Relaxed structures: Cu2InAlSe4

One point defect at a time was put into Cu2InAlSe4: Al-on-Cu antisite (site 2 of 2); In vacancy; Al interstitial. The perfect cell has 32 atoms. Its lattice was held, and the atoms relaxed.

A neutral Al-on-Cu antisite (site 2 of 2) in Cu2InAlSe4 (I-4), 32-atom cell, relaxed in PBEsol (VASP):
{"group": "I-4", "cell": {"a": 8.008, "c": 22.644}, "sites": [["Al", "2b", 0, 0, 0.5], ["Al", "4e", 0, 0, 0.2483], ["Al", "4f", 0, 0.5, 0.5047], ["Cu", "2a", 0, 0, 0], ["Cu", "2c", 0, 0.5, 0.25], ["Cu", "2d", 0, 0.5, 0.75], ["Cu", "8g", 0.2461, 0.7506, 0.6198], ["In", "8g", 0.2373, 0.747, 0.8645], ["Se", "8g", 0.0055, 0.2527, 0.4399], ["Se", "8g", 0.0128, 0.2465, 0.9411], ["Se", "8g", 0.0345, 0.7474, 0.1911], ["Se", "8g", 0.036, 0.7508, 0.6933]]}

A neutral In vacancy in Cu2InAlSe4 (I-4), 32-atom cell, relaxed in PBEsol (VASP):
{"group": "I-4", "cell": {"a": 8.008, "c": 22.644}, "sites": [["Al", "8g", 0.2371, 0.7491, 0.8795], ["Cu", "4e", 0, 0, 0.2507], ["Cu", "4f", 0, 0.5, 0.5073], ["Cu", "8g", 0.2408, 0.2505, 0.8776], ["In", "2b", 0, 0, 0.5], ["In", "2c", 0, 0.5, 0.25], ["In", "2d", 0, 0.5, 0.75], ["Se", "8g", 0.0001, 0.7677, 0.1835], ["Se", "8g", 0.0004, 0.7305, 0.4347], ["Se", "8g", 0.0017, 0.7663, 0.6826], ["Se", "8g", 0.0054, 0.2458, 0.9403]]}

A neutral Al interstitial in Cu2InAlSe4 (I-4), 32-atom cell, relaxed in PBEsol (VASP):
33
Lattice="5.6627 -5.6627 0 5.6627 5.6627 0 5.6627 0 11.3222" pbc="T T T"
In 8.448 -2.816 0.029
Cu 11.334 0.03 0.146
Se 6.87 1.187 1.33
Se 4.373 -1.391 1.368
Se 9.939 -1.318 1.518
Se 6.993 -4.316 1.578
Cu 5.457 2.573 2.639
Al 2.828 -0.197 2.754
Al 8.405 0.049 2.802
Cu 5.516 -2.856 2.891
Se 6.955 3.993 3.804
Se 7.136 -1.517 4.161
Se 4.05 1.396 4.158
Se 9.434 1.672 4.193
In 11.965 0.991 4.725
In 5.66 0.005 5.648
Cu 8.478 -2.829 5.692
Cu 8.076 3.121 5.696
Al 12.427 -0.681 6.778
Se 9.984 -1.425 7.061
Se 9.845 4.109 7.125
Se 7.136 1.474 7.181
Se 13.055 1.771 7.562
Cu 8.565 -0.05 8.422
Al 11.171 -2.949 8.488
Cu 14.214 -0.101 8.535
Al 11.346 2.96 8.654
Se 12.584 -1.423 9.755
Se 9.935 1.381 9.802
Se 9.976 -4.423 9.95
Se 7.016 -1.153 9.925
Cu 11.235 -0.068 11.133
In 14.052 2.801 11.313
